Monoclinic TlTaO4 from first principles

This crystal was derived from InTaO4 (P2/c) by replacing In by Tl.

How was it computed?
r2SCAN: meta-GGA DFT (VASP), gave the structure
HSE06: hybrid DFT (VASP), at the r2SCAN geometry
PBEsol: plane-wave DFT (VASP), relaxed for itself
SevenNet-l3i5+D3(BJ): machine-learned potential, relaxed for itself

Computing times, on virtual CPUs of a shared Intel Xeon server
Method | k-points | One run
r2SCAN (VASP) | 6×5×5 | 4.8 min on 2 CPUs
PBEsol (VASP) | 6×5×5 | 2.9 min on 1 CPU
r2SCAN+rVV10 (VASP) | 6×5×5 | 5 min on 2 CPUs
HSE06 (VASP) | 3×3×3 | 10 min on 8 CPUs
HSEsol (VASP) | 3×3×3 | 11 min on 8 CPUs
SevenNet-l3i5+D3(BJ) | n/a | under 1 s on 1 CPU
One run is the wall time to compute the 12-atom cell from scratch, at fixed geometry with those k-points, plus any analysis of its bands, orbitals and charges, which differs between methods. Semilocal runs correct the energies, forces and stresses of HSE06 (VASP) and HSEsol (VASP) for a coarse k-mesh, and a single run's time leaves them out.

Spin-orbit coupling is left out of the properties listed below, though the crystal holds Tl. The HSE06 k-mesh is coarse, which can put its gap about 0.05 eV off.

Where are the atoms?
data_TlTaO4
_symmetry_space_group_name_H-M 'P2/c'
_symmetry_Int_Tables_number 13
_cell_length_a 4.985
_cell_length_b 5.925
_cell_length_c 5.244
_cell_angle_alpha 90
_cell_angle_beta 92.23
_cell_angle_gamma 90
loop_
_atom_site_label
_atom_site_fract_x
_atom_site_fract_y
_atom_site_fract_z
O1 0.2464 0.1231 0.1049
O2 0.2922 0.5965 0.0556
Tl1 0 0.1879 0.75
Ta1 0.5 0.3285 0.25

Ta has 6 O at 1.89 to 2.13 Å; Tl has 6 O at 2.22 to 2.36 Å.

What is known of its stability?
At 0 K, PBEsol finds no imaginary vibration at the zone centre.

What does the calculation predict?
Property | r2SCAN | HSE06 | PBEsol | SevenNet-l3i5+D3(BJ)
Band gap (eV) | 2.67 | 3.64 | 2.21 | n/a
Formation energy (eV/atom) | −2.183 | n/a | −2.031 | −1.981
Volume per atom (Å³) | 12.90 | n/a | 12.85 | 13.00
Mean static permittivity | n/a | n/a | 22.4 | n/a
Bulk modulus (GPa) | 156 | n/a | 148 | 144
Harmonic-mean electron mass (m_e) | 0.671 | 0.678 | 0.599 | n/a
Harmonic-mean hole mass (m_e) | 0.98 | 0.92 | n/a | n/a
Long-wavelength refractive index | n/a | n/a | 2.47 | n/a

In r2SCAN the gap is indirect; the valence edge is mainly O p; the conduction edge is mainly Tl s and O p.